TaMoC2 (P-6m2)

The starting structure is that of MoP (P-6m2), with P replaced by C and half of the Mo replaced by Ta in one ordered arrangement.

Method
PBEsol: plane-wave DFT (VASP), gave the structure
PET-MAD-S 1.6: machine-learned potential, relaxed for itself

Computing times, on virtual CPUs of a shared server
Method | k-points | One run
PBEsol (VASP) | 14×14×7 | 35 s on 1 CPU
PET-MAD-S 1.6 | n/a | under 1 s on 1 CPU
One run is the wall time to compute the 4-atom cell from scratch, at fixed geometry with those k-points, plus any analysis of its bands, orbitals and charges, which differs between methods.

The density of states is a broadened average over interpolated bands, and can be 20% or more from the value at the Fermi level itself. The formation energy's elemental references include diamond-cubic C. The Fermi velocity is from interpolated bands, which at times puts it 10 to 20% too low.

Structure
The crystal is hexagonal (P-6m2). Its primitive cell in JSON:
{"lattice_angstrom": [[1.4769, 2.5581, 0.0], [-2.9538, 0.0, 0.0], [0.0, 0.0, 5.6786]], "species": ["C", "C", "Mo", "Ta"], "fractional": [[0.6667, 0.3333, 0.2396], [0.6667, 0.3333, 0.7604], [0.0, 0.0, 0.0], [0.0, 0.0, 0.5]]}

Stability
At 0 K, PBEsol finds no imaginary vibration at the zone centre.

Properties
Property | PBEsol | PET-MAD-S 1.6
Formation energy (eV/atom) | −0.241 | −0.286
Volume per atom (Å³) | 10.73 | 10.98
Bulk modulus (GPa) | 340 | 252
Density of states at E_F (states/eV per atom) | 0.51 | n/a
Shear modulus (GPa) | 191 | 162
Debye temperature from elasticity (K) | 607 | 560
Highest phonon at Γ (cm⁻¹) | 731 | 676
Mean Fermi velocity (10⁵ m/s) | 3.7 | n/a

It has no band gap in PBEsol, and the states at the Fermi level are mainly Ta d and Mo d.